Orthorhombic SnPb5S4Se2 from first principles

This crystal was built from Pb3S2Se (I4/mmm; itself made from PbS by substitution) by replacing 16.7% of the Pb by Sn in an ordered pattern.

How was it computed?
We optimised the atoms and lattice with plane-wave PBEsol in our DFT code, keeping the symmetry. For comparison we relaxed it with the machine-learned potential MACE-MPA-0 and r2SCAN+rVV10 (our DFT code).

Computing times, on virtual CPUs of a shared Intel Xeon (Granite Rapids) server
Method | k-points | One run
PBEsol (our DFT code) | 4×4×4 | 83 s on 1 CPU
r2SCAN+rVV10 (our DFT code) | 4×4×4 | 68 s on 1 CPU
HSE06 (VASP) | 3×3×3 | not given
MACE-MPA-0 | n/a | under 1 s on 1 CPU
One run is the wall time to compute the 12-atom cell from scratch, at fixed geometry with those k-points, plus any analysis of its bands, orbitals and charges, which differs between methods.

The formation energy's elemental references include the S8 molecule.

What does the calculation predict?
Formation energy (eV/atom): PBEsol gives −0.527, MACE-MPA-0 gives −0.528, r2SCAN+rVV10 gives −0.662
Volume per atom (Å³): PBEsol gives 26.22, MACE-MPA-0 gives 27.89, r2SCAN+rVV10 gives 26.77
Bulk modulus (GPa): PBEsol gives 58, MACE-MPA-0 gives 48
Shear modulus (GPa): PBEsol gives 31, MACE-MPA-0 gives 21
Debye temperature from elasticity (K): PBEsol gives 224, MACE-MPA-0 gives 190

It has no band gap in PBEsol.

What is known of its stability?
The polar vibrations of monochalcogenides of Ge, Sn or Pb are sensitive to the pseudopotential, the basis and, with a narrow gap or none, the k-mesh. Under one functional, two programs can differ on them by tens of cm⁻¹, and even on whether the cell is stable, so a difference between methods needn't come from the functional. At 0 K, PBEsol finds no imaginary vibration at the zone centre, though MACE-MPA-0 finds it unstable, with imaginary vibration at the zone centre (down to 38i cm⁻¹).

Where are the atoms?
data_SnPb5S4Se2
_symmetry_space_group_name_H-M 'Cmmm'
_symmetry_Int_Tables_number 65
_cell_length_a 5.948
_cell_length_b 17.792
_cell_length_c 5.947
_cell_angle_alpha 90
_cell_angle_beta 90
_cell_angle_gamma 90
loop_
_atom_site_label
_atom_site_fract_x
_atom_site_fract_y
_atom_site_fract_z
S1 0 0.162 0
S2 0 0.3336 0.5
Se1 0 0 0.5
Se2 0 0.5 0
Sn1 0 0 0
Pb1 0 0.5 0.5
Pb2 0 0.1696 0.5
Pb3 0 0.3295 0